Relaxed structures: RhPdAs

A uniaxial stress strained RhPdAs along [0001]. Positive strain is tensile. Indices refer to the conventional cell of the ordered crystal (P-62m). The atoms and the rest of the lattice relaxed, so that the only stress is the imposed one.

RhPdAs (P-62m), relaxed in PBEsol (VASP):
{"group": "P-62m", "cell": {"a": 6.428, "c": 3.663}, "sites": [["As", "1b", 0, 0, 0.5], ["As", "2c", "1/3", "2/3", 0], ["Pd", "3g", 0, 0.6031, 0.5], ["Rh", "3f", 0, 0.2632, 0]]}

RhPdAs (P-62m), -2% uniaxial strain along [0001], relaxed in r2SCAN (VASP):
{"group": "P-62m", "cell": {"a": 6.494, "c": 3.648}, "sites": [["As", "1b", 0, 0, 0.5], ["As", "2c", "1/3", "2/3", 0], ["Pd", "3g", 0, 0.6043, 0.5], ["Rh", "3f", 0, 0.2648, 0]]}

RhPdAs (P-62m), -2% uniaxial strain along [0001], relaxed in PBEsol (VASP):
{"group": "P-62m", "cell": {"a": 6.476, "c": 3.59}, "sites": [["As", "1b", 0, 0, 0.5], ["As", "2c", "1/3", "2/3", 0], ["Pd", "3g", 0, 0.6046, 0.5], ["Rh", "3f", 0, 0.2646, 0]]}

RhPdAs (P-62m), -1% uniaxial strain along [0001], relaxed in r2SCAN (VASP):
{"group": "P-62m", "cell": {"a": 6.47, "c": 3.685}, "sites": [["As", "1b", 0, 0, 0.5], ["As", "2c", "1/3", "2/3", 0], ["Pd", "3g", 0, 0.6038, 0.5], ["Rh", "3f", 0, 0.2643, 0]]}

RhPdAs (P-62m), -1% uniaxial strain along [0001], relaxed in PBEsol (VASP):
{"group": "P-62m", "cell": {"a": 6.451, "c": 3.627}, "sites": [["As", "1b", 0, 0, 0.5], ["As", "2c", "1/3", "2/3", 0], ["Pd", "3g", 0, 0.6038, 0.5], ["Rh", "3f", 0, 0.2638, 0]]}

RhPdAs (P-62m), +1% uniaxial strain along [0001], relaxed in r2SCAN (VASP):
{"group": "P-62m", "cell": {"a": 6.427, "c": 3.76}, "sites": [["As", "1b", 0, 0, 0.5], ["As", "2c", "1/3", "2/3", 0], ["Pd", "3g", 0, 0.6029, 0.5], ["Rh", "3f", 0, 0.2636, 0]]}

RhPdAs (P-62m), +1% uniaxial strain along [0001], relaxed in PBEsol (VASP):
{"group": "P-62m", "cell": {"a": 6.405, "c": 3.7}, "sites": [["As", "1b", 0, 0, 0.5], ["As", "2c", "1/3", "2/3", 0], ["Pd", "3g", 0, 0.6024, 0.5], ["Rh", "3f", 0, 0.2627, 0]]}

RhPdAs (P-62m), +2% uniaxial strain along [0001], relaxed in r2SCAN (VASP):
{"group": "P-62m", "cell": {"a": 6.407, "c": 3.797}, "sites": [["As", "1b", 0, 0, 0.5], ["As", "2c", "1/3", "2/3", 0], ["Pd", "3g", 0, 0.6026, 0.5], ["Rh", "3f", 0, 0.2633, 0]]}

RhPdAs (P-62m), +2% uniaxial strain along [0001], relaxed in PBEsol (VASP):
{"group": "P-62m", "cell": {"a": 6.384, "c": 3.737}, "sites": [["As", "1b", 0, 0, 0.5], ["As", "2c", "1/3", "2/3", 0], ["Pd", "3g", 0, 0.6019, 0.5], ["Rh", "3f", 0, 0.2622, 0]]}

RhPdAs (P-62m), +2% uniaxial strain along [0001], other dimensions held, relaxed in r2SCAN (VASP):
{"group": "P-62m", "cell": {"a": 6.448, "c": 3.797}, "sites": [["As", "1b", 0, 0, 0.5], ["As", "2c", "1/3", "2/3", 0], ["Pd", "3g", 0, 0.6035, 0.5], ["Rh", "3f", 0, 0.2639, 0]]}

RhPdAs (P-62m), +2% uniaxial strain along [0001], other dimensions held, relaxed in PBEsol (VASP):
{"group": "P-62m", "cell": {"a": 6.428, "c": 3.737}, "sites": [["As", "1b", 0, 0, 0.5], ["As", "2c", "1/3", "2/3", 0], ["Pd", "3g", 0, 0.6029, 0.5], ["Rh", "3f", 0, 0.2628, 0]]}
